Computed properties of Al2Ga3Sb3Se3 (Pmm2)

Al2Ga3Sb3Se3 was derived from Al5Sb3Se3 (Pmm2) by replacing 60% of the Al by Ga in an ordered pattern.

How was it computed?
Structure relaxed by r2SCAN in the program VASP. Also run on that structure: the hybrid HSE06 (VASP). Relaxed separately: PBEsol (VASP) and the machine-learned potential PET-OMat-S.

Computing times, on virtual CPUs of a shared AMD EPYC server
Method | k-points | One run
r2SCAN (VASP) | 6×2×4 | not given
r2SCAN (GPAW) | 6×2×4 | 4.1 min on 8 CPUs
PBEsol (VASP) | 6×2×4 | not given
MS2 (VASP) | 6×2×4 | not given
MS0 (VASP) | 6×2×4 | not given
HSE12s (VASP) | 3×1×2 | not given
HSE06 (VASP) | 3×1×2 | not given
PET-OMat-S | n/a | under 1 s on 1 CPU
One run is the wall time to compute the 11-atom cell from scratch, at fixed geometry with those k-points, plus any analysis of its bands, orbitals and charges, which differs between methods.

Spin-orbit coupling is left out of the properties listed below, though the crystal holds Sb.

What does the calculation predict?
Property | Method and value
Band gap (eV) | r2SCAN gives 0.45, HSE06 gives 0.89, PBEsol gives 0.11
Formation energy (eV/atom) | r2SCAN gives −0.444, PBEsol gives −0.299, PET-OMat-S gives −0.340
Volume per atom (Å³) | r2SCAN gives 28.31, PBEsol gives 27.89, PET-OMat-S gives 29.44
Bulk modulus (GPa) | PET-OMat-S gives 31
Harmonic-mean electron mass (m_e) | r2SCAN gives 0.183
Harmonic-mean hole mass (m_e) | r2SCAN gives 0.24

In r2SCAN the gap is indirect; the valence edge is mainly Sb p.

What is known of its stability?
At 0 K, PET-OMat-S finds no imaginary vibration in a supercell of 44 atoms. Its r2SCAN energy of mixing from Al5Sb3Se3 and Ga5Sb3Se3 in the Pmm2 structure is +22 meV/atom.

Where are the atoms?
The crystal is orthorhombic, Pmm2 (No. 25), with a = 4.182 Å, b = 12.416 Å, c = 5.997 Å. Its sites are Ga 1a (0, 0, 0.006), 2g (0, 0.3464, 0.042); Al 2h (1/2, 0.1829, 0.503); Se 1b (0, 1/2, 0.815), 2h (1/2, 0.3463, 0.287); Sb 1c (1/2, 0, 0.269), 2g (0, 0.1793, 0.770). Al has 3 Sb at 2.63 to 2.67 and 1 Se at 2.41 Å.